Relaxed structures: Ti2O3

In Ti2O3, one O atom in 24 was replaced by C or Si. All runs used one cell of 40 atoms, in which the atoms and the lattice relaxed.

C substituting for O in Ti2O3 (R-3c), 1 in 24, relaxed in r2SCAN:
{"group": "C2", "cell": {"a": 10.983, "b": 10.198, "c": 7.428, "beta": 95.77}, "sites": [["C", "2b", 0, 0.5956, 0.5], ["O", "2a", 0, 0.4063, 0], ["O", "2a", 0, 0.9058, 0], ["O", "2b", 0, 0.0957, 0.5], ["O", "4c", 0.0773, 0.8335, 0.6559], ["O", "4c", 0.0776, 0.1713, 0.1563], ["O", "4c", 0.0788, 0.3259, 0.6573], ["O", "4c", 0.0805, 0.6733, 0.1537], ["O", "4c", 0.169, 0.9255, 0.3428], ["O", "4c", 0.1712, 0.0786, 0.8436], ["O", "4c", 0.1734, 0.5779, 0.845], ["O", "4c", 0.1768, 0.4187, 0.3449], ["O", "4c", 0.2487, 0.1546, 0.4992], ["O", "4c", 0.249, 0.8439, 0.9992], ["Ti", "4c", 0.0944, 0.7483, 0.9024], ["Ti", "4c", 0.0959, 0.2501, 0.4044], ["Ti", "4c", 0.0961, 0.7447, 0.4075], ["Ti", "4c", 0.0963, 0.2508, 0.906], ["Ti", "4c", 0.1483, 0.5019, 0.5919], ["Ti", "4c", 0.1519, 0.0009, 0.5955], ["Ti", "4c", 0.1538, 0.9989, 0.0974], ["Ti", "4c", 0.1558, 0.4994, 0.0969]]}

C substituting for O in Ti2O3 (R-3c), 1 in 24, relaxed in PBEsol:
{"group": "C2", "cell": {"a": 10.965, "b": 10.124, "c": 7.399, "beta": 96.24}, "sites": [["C", "2b", 0, 0.5961, 0.5], ["O", "2a", 0, 0.4052, 0], ["O", "2a", 0, 0.9044, 0], ["O", "2b", 0, 0.0967, 0.5], ["O", "4c", 0.0767, 0.1715, 0.1554], ["O", "4c", 0.077, 0.8338, 0.6554], ["O", "4c", 0.0787, 0.3254, 0.6565], ["O", "4c", 0.0799, 0.6735, 0.1527], ["O", "4c", 0.1687, 0.9257, 0.3429], ["O", "4c", 0.1722, 0.0786, 0.8443], ["O", "4c", 0.1743, 0.5773, 0.8459], ["O", "4c", 0.1772, 0.4188, 0.3454], ["O", "4c", 0.2487, 0.8446, 0.9988], ["O", "4c", 0.2492, 0.1546, 0.4984], ["Ti", "4c", 0.0952, 0.7475, 0.9007], ["Ti", "4c", 0.0959, 0.7453, 0.4064], ["Ti", "4c", 0.0965, 0.2502, 0.4037], ["Ti", "4c", 0.0974, 0.2509, 0.9056], ["Ti", "4c", 0.1488, 0.5014, 0.5923], ["Ti", "4c", 0.1518, 0.0015, 0.5956], ["Ti", "4c", 0.1527, 0.9989, 0.0974], ["Ti", "4c", 0.1548, 0.4994, 0.0978]]}

C substituting for O in Ti2O3 (R-3c), 1 in 24, relaxed in HSE06:
{"group": "C2", "cell": {"a": 10.843, "b": 10.328, "c": 7.402, "beta": 93.78}, "sites": [["C", "2b", 0, 0.6024, 0.5], ["O", "2a", 0, 0.4077, 0], ["O", "2a", 0, 0.9064, 0], ["O", "2b", 0, 0.095, 0.5], ["O", "4c", 0.0764, 0.8302, 0.6503], ["O", "4c", 0.0783, 0.1711, 0.1575], ["O", "4c", 0.0788, 0.3291, 0.6575], ["O", "4c", 0.0834, 0.6741, 0.1557], ["O", "4c", 0.1683, 0.923, 0.34], ["O", "4c", 0.1696, 0.0781, 0.8416], ["O", "4c", 0.1724, 0.5793, 0.843], ["O", "4c", 0.1763, 0.4187, 0.3424], ["O", "4c", 0.2469, 0.1576, 0.5044], ["O", "4c", 0.2485, 0.8419, 0.9983], ["Ti", "4c", 0.0892, 0.7496, 0.905], ["Ti", "4c", 0.0893, 0.2518, 0.4083], ["Ti", "4c", 0.0906, 0.2508, 0.9109], ["Ti", "4c", 0.1022, 0.7405, 0.4084], ["Ti", "4c", 0.1552, 0.5018, 0.5853], ["Ti", "4c", 0.1554, 0.999, 0.5884], ["Ti", "4c", 0.1589, 0.999, 0.0918], ["Ti", "4c", 0.1617, 0.4987, 0.0895]]}

Si substituting for O in Ti2O3 (R-3c), 1 in 24, relaxed in r2SCAN:
{"group": "C2", "cell": {"a": 11.273, "b": 10.228, "c": 7.411, "beta": 95.23}, "sites": [["O", "2a", 0, 0.4103, 0], ["O", "2a", 0, 0.8999, 0], ["O", "2b", 0, 0.1015, 0.5], ["O", "4c", 0.0739, 0.1737, 0.1538], ["O", "4c", 0.0762, 0.835, 0.6555], ["O", "4c", 0.0846, 0.6749, 0.1538], ["O", "4c", 0.089, 0.322, 0.6624], ["O", "4c", 0.1504, 0.928, 0.3348], ["O", "4c", 0.1693, 0.0822, 0.8402], ["O", "4c", 0.1834, 0.5769, 0.8575], ["O", "4c", 0.189, 0.4167, 0.3499], ["O", "4c", 0.241, 0.1563, 0.4925], ["O", "4c", 0.2452, 0.8454, 0.9962], ["Si", "2b", 0, 0.5681, 0.5], ["Ti", "4c", 0.0923, 0.7444, 0.8978], ["Ti", "4c", 0.0926, 0.2568, 0.4026], ["Ti", "4c", 0.0987, 0.2578, 0.9109], ["Ti", "4c", 0.1079, 0.7469, 0.4145], ["Ti", "4c", 0.1449, 0.0034, 0.5981], ["Ti", "4c", 0.1469, 0.9999, 0.086], ["Ti", "4c", 0.1592, 0.4986, 0.1033], ["Ti", "4c", 0.1813, 0.4913, 0.6146]]}

Si substituting for O in Ti2O3 (R-3c), 1 in 24, relaxed in PBEsol:
{"group": "C2", "cell": {"a": 11.266, "b": 10.121, "c": 7.378, "beta": 95.69}, "sites": [["O", "2a", 0, 0.4115, 0], ["O", "2a", 0, 0.8971, 0], ["O", "2b", 0, 0.1037, 0.5], ["O", "4c", 0.073, 0.1736, 0.1535], ["O", "4c", 0.0749, 0.8355, 0.655], ["O", "4c", 0.0842, 0.6749, 0.1535], ["O", "4c", 0.0882, 0.3218, 0.6613], ["O", "4c", 0.1492, 0.9287, 0.3348], ["O", "4c", 0.17, 0.0832, 0.8401], ["O", "4c", 0.1851, 0.5763, 0.86], ["O", "4c", 0.1919, 0.4173, 0.3528], ["O", "4c", 0.2415, 0.156, 0.4904], ["O", "4c", 0.2443, 0.8451, 0.9937], ["Si", "2b", 0, 0.5652, 0.5], ["Ti", "4c", 0.0923, 0.742, 0.8944], ["Ti", "4c", 0.0939, 0.2587, 0.4009], ["Ti", "4c", 0.0992, 0.2587, 0.9117], ["Ti", "4c", 0.1074, 0.7472, 0.4145], ["Ti", "4c", 0.1441, 0.005, 0.5981], ["Ti", "4c", 0.1454, 0.9995, 0.0843], ["Ti", "4c", 0.159, 0.4983, 0.1057], ["Ti", "4c", 0.1823, 0.4894, 0.6186]]}

Si substituting for O in Ti2O3 (R-3c), 1 in 24, relaxed in HISS:
{"group": "C2", "cell": {"a": 11.033, "b": 10.458, "c": 7.39, "beta": 92.1}, "sites": [["O", "2a", 0, 0.4101, 0], ["O", "2a", 0, 0.9027, 0], ["O", "2b", 0, 0.1009, 0.5], ["O", "4c", 0.0741, 0.1734, 0.1551], ["O", "4c", 0.0799, 0.8288, 0.6477], ["O", "4c", 0.084, 0.6752, 0.1545], ["O", "4c", 0.0847, 0.3266, 0.6585], ["O", "4c", 0.1512, 0.9255, 0.3291], ["O", "4c", 0.169, 0.0811, 0.8379], ["O", "4c", 0.1824, 0.5783, 0.8513], ["O", "4c", 0.1835, 0.4187, 0.3507], ["O", "4c", 0.2399, 0.1561, 0.4972], ["O", "4c", 0.2479, 0.8448, 0.9956], ["Si", "2b", 0, 0.579, 0.5], ["Ti", "4c", 0.0855, 0.2556, 0.4066], ["Ti", "4c", 0.086, 0.7467, 0.904], ["Ti", "4c", 0.0893, 0.2552, 0.9143], ["Ti", "4c", 0.1189, 0.7465, 0.4163], ["Ti", "4c", 0.1472, 0.999, 0.5894], ["Ti", "4c", 0.1547, 0, 0.0777], ["Ti", "4c", 0.1668, 0.5004, 0.0959], ["Ti", "4c", 0.1841, 0.4918, 0.6039]]}

Si substituting for O in Ti2O3 (R-3c), 1 in 24, relaxed in HSE06:
{"group": "C2", "cell": {"a": 11.129, "b": 10.4, "c": 7.391, "beta": 93.0}, "sites": [["O", "2a", 0, 0.4112, 0], ["O", "2a", 0, 0.9028, 0], ["O", "2b", 0, 0.1003, 0.5], ["O", "4c", 0.0745, 0.173, 0.1554], ["O", "4c", 0.0795, 0.8319, 0.6504], ["O", "4c", 0.0842, 0.6752, 0.1548], ["O", "4c", 0.0851, 0.3263, 0.6593], ["O", "4c", 0.1512, 0.9245, 0.3304], ["O", "4c", 0.169, 0.0815, 0.8375], ["O", "4c", 0.1823, 0.578, 0.8518], ["O", "4c", 0.1845, 0.4176, 0.349], ["O", "4c", 0.2402, 0.157, 0.4962], ["O", "4c", 0.2475, 0.844, 0.9962], ["Si", "2b", 0, 0.5759, 0.5], ["Ti", "4c", 0.0862, 0.256, 0.4056], ["Ti", "4c", 0.0866, 0.7463, 0.9037], ["Ti", "4c", 0.0903, 0.2561, 0.914], ["Ti", "4c", 0.1165, 0.7461, 0.419], ["Ti", "4c", 0.1472, 0.0003, 0.591], ["Ti", "4c", 0.1541, 0.9991, 0.0791], ["Ti", "4c", 0.1659, 0.5001, 0.0968], ["Ti", "4c", 0.1838, 0.4918, 0.6047]]}
